Crystal record: Mg2PdGa3 (Pmm2)

The starting structure is a calculated one from the Alexandria database (agm003413047).

How was it computed?
We optimised the atoms and lattice with plane-wave r2SCAN in our DFT code, keeping the symmetry. For comparison we relaxed it with PBEsol (our DFT code) and the machine-learned potential PET-OMat-S.

Computing times, on virtual CPUs of a shared AMD EPYC server
Method | k-points | One run
r2SCAN (our DFT code) | 11×8×5 | 41 s on 1 CPU
r2SCAN (VASP) | 11×8×5 | not given
PBEsol (our DFT code) | 11×8×5 | 33 s on 1 CPU
rMS-RPBEl (VASP) | 11×8×5 | not given
r2SCAN+rVV10 (our DFT code) | 11×8×5 | 34 s on 1 CPU
HSE06 (our DFT code) | 9×7×4 | 59 s on 4 CPUs
HSE12+SOC (our DFT code) | 9×7×4 | 3.8 min on 12 CPUs
PET-OMat-S | n/a | under 1 s on 1 CPU
One run is the wall time to compute the 6-atom cell from scratch, at fixed geometry with those k-points, plus any analysis of its bands, orbitals and charges, which differs between methods.

The density of states is a broadened average over interpolated bands, and can be 20% or more from the value at the Fermi level itself. A review of the runs doubts the density of states from HSE06 (our DFT code) and HSE12+SOC (our DFT code), as the k-mesh, or the interpolation on it, may be too coarse.

Where are the atoms?
The crystal is orthorhombic (Pmm2). Its primitive cell in JSON:
{"lattice_angstrom": [[3.1498, 0.0, 0.0], [0.0, 4.3745, 0.0], [0.0, 0.0, 7.5546]], "species": ["Mg", "Mg", "Ga", "Ga", "Ga", "Pd"], "fractional": [[0.0, 0.0, 0.0], [0.0, 0.5, 0.4592], [0.5, 0.0, 0.6442], [0.5, 0.5, 0.1447], [0.5, 0.5, 0.811], [0.5, 0.0, 0.312]]}

What does the calculation predict?
Property | r2SCAN | PBEsol | PET-OMat-S
Formation energy (eV/atom) | −0.345 | −0.356 | −0.341
Volume per atom (Å³) | 17.35 | 17.17 | 17.97
Bulk modulus (GPa) | n/a | 69 | 65
Density of states at E_F (states/eV per atom) | 0.26 | 0.28 | n/a
Highest phonon at Γ (cm⁻¹) | n/a | 251 | 235

It has no band gap in r2SCAN. It has none in HSE06 or HSE12+SOC either. With 15×11×6 k-points in place of 11×8×5, r2SCAN gives a density of states at E_F of 0.31 states/eV per atom. Local-orbital PBEsol in the program CP2K has no result, as it failed a test of convergence.

What is known of its stability?
At 0 K, PBEsol finds no imaginary vibration at the zone centre, though PET-OMat-S finds a vibration that is very soft or unstable.